Relaxed structures: MnNi3Zn2

In MnNi3Zn2, one Ni atom in 18 (next to 1 Mn and 7 Zn) was replaced by Al or Pd. All runs used one cell of 36 atoms, in which the atoms and the lattice relaxed.

Al substituting for Ni (next to 1 Mn and 7 Zn) in MnNi3Zn2 (P-3m1), 1 in 18, spin-polarized, relaxed in PBEsol:
{"group": "P31m", "cell": {"a": 6.985, "c": 9.907}, "sites": [["Al", "1a", 0, 0, 0.4237], ["Mn", "1a", 0, 0, 0.165], ["Mn", "2b", "1/3", "2/3", 0.1643], ["Mn", "3c", 0, 0.3315, 0.8331], ["Ni", "1a", 0, 0, 0.9242], ["Ni", "2b", "1/3", "2/3", 0.4134], ["Ni", "2b", "1/3", "2/3", 0.9135], ["Ni", "3c", 0, 0.3164, 0.5808], ["Ni", "3c", 0, 0.3313, 0.0814], ["Ni", "3c", 0, 0.6638, 0.7522], ["Ni", "3c", 0, 0.6742, 0.2508], ["Zn", "1a", 0, 0, 0.6839], ["Zn", "2b", "1/3", "2/3", 0.6656], ["Zn", "3c", 0, 0.3437, 0.3271], ["Zn", "3c", 0, 0.6474, 0.5039], ["Zn", "3c", 0, 0.6639, 0.0007]]}

Pd substituting for Ni (next to 1 Mn and 7 Zn) in MnNi3Zn2 (P-3m1), 1 in 18, spin-polarized, relaxed in PBEsol:
{"group": "P31m", "cell": {"a": 6.989, "c": 9.903}, "sites": [["Mn", "1a", 0, 0, 0.1607], ["Mn", "2b", "1/3", "2/3", 0.1657], ["Mn", "3c", 0, 0.3331, 0.8337], ["Ni", "1a", 0, 0, 0.9179], ["Ni", "2b", "1/3", "2/3", 0.4158], ["Ni", "2b", "1/3", "2/3", 0.9161], ["Ni", "3c", 0, 0.3298, 0.5847], ["Ni", "3c", 0, 0.3337, 0.0824], ["Ni", "3c", 0, 0.6654, 0.7506], ["Ni", "3c", 0, 0.6694, 0.2491], ["Pd", "1a", 0, 0, 0.4198], ["Zn", "1a", 0, 0, 0.6764], ["Zn", "2b", "1/3", "2/3", 0.6685], ["Zn", "3c", 0, 0.341, 0.3288], ["Zn", "3c", 0, 0.6569, 0.5021], ["Zn", "3c", 0, 0.6661, 0.9997]]}
